Relaxed structures: TiSe2

One point defect at a time was put into TiSe2: F interstitial; Cu interstitial. The perfect cell has 27 atoms. Its lattice was held, and the atoms relaxed.

A neutral F interstitial in TiSe2 (P-3m1), 27-atom cell, relaxed in r2SCAN+D3(BJ) (VASP):
{"group": "R3m", "cell": {"a": 10.613, "c": 18.125}, "sites": [["F", "3a", 0, 0, 0.4713], ["Se", "9b", 0.1025, 0.205, 0.2611], ["Se", "9b", 0.11, 0.555, 0.5793], ["Se", "9b", 0.1104, 0.5552, 0.249], ["Se", "9b", 0.2022, 0.4043, 0.0871], ["Se", "9b", 0.2177, 0.1088, 0.0828], ["Se", "9b", 0.2208, 0.1104, 0.7502], ["Ti", "3a", 0, 0, 0.3676], ["Ti", "3a", 0, 0, 0.668], ["Ti", "3a", 0, 0, 0.995], ["Ti", "18c", 0.0024, 0.3334, 0.6652]]}

A neutral F interstitial in TiSe2 (P-3m1), 27-atom cell, relaxed in PBE+D3(BJ) (VASP):
{"group": "R3m", "cell": {"a": 10.449, "c": 17.588}, "sites": [["F", "3a", 0, 0, 0.8009], ["Se", "9b", 0.1035, 0.2071, 0.5865], ["Se", "9b", 0.11, 0.555, 0.5764], ["Se", "9b", 0.1106, 0.5553, 0.9068], ["Se", "9b", 0.2016, 0.4031, 0.4218], ["Se", "9b", 0.2181, 0.109, 0.4191], ["Se", "9b", 0.2213, 0.1107, 0.0862], ["Ti", "3a", 0, 0, 0.3271], ["Ti", "3a", 0, 0, 0.6926], ["Ti", "3a", 0, 0, 0.9998], ["Ti", "18c", 0.0001, 0.336, 0.6635]]}

A neutral Cu interstitial in TiSe2 (P-3m1), 27-atom cell, relaxed in r2SCAN+D3(BJ) (VASP):
{"group": "R-3m", "cell": {"a": 10.613, "c": 18.125}, "sites": [["Cu", "3a", 0, 0, 0], ["Se", "18h", 0.1079, 0.554, 0.7484], ["Se", "18h", 0.1101, 0.5551, 0.0831], ["Se", "18h", 0.1107, 0.2213, 0.7491], ["Ti", "3b", 0, 0, 0.5], ["Ti", "6c", 0, 0, 0.1682], ["Ti", "18g", 0, 0.3346, 0.5]]}

A neutral Cu interstitial in TiSe2 (P-3m1), 27-atom cell, relaxed in PBE+D3(BJ) (VASP):
{"group": "R-3m", "cell": {"a": 10.449, "c": 17.588}, "sites": [["Cu", "3a", 0, 0, 0], ["Se", "18h", 0.1036, 0.5518, 0.7447], ["Se", "18h", 0.1103, 0.2206, 0.745], ["Se", "18h", 0.1104, 0.5552, 0.0785], ["Ti", "3b", 0, 0, 0.5], ["Ti", "6c", 0, 0, 0.1672], ["Ti", "18g", 0, 0.3347, 0.5]]}
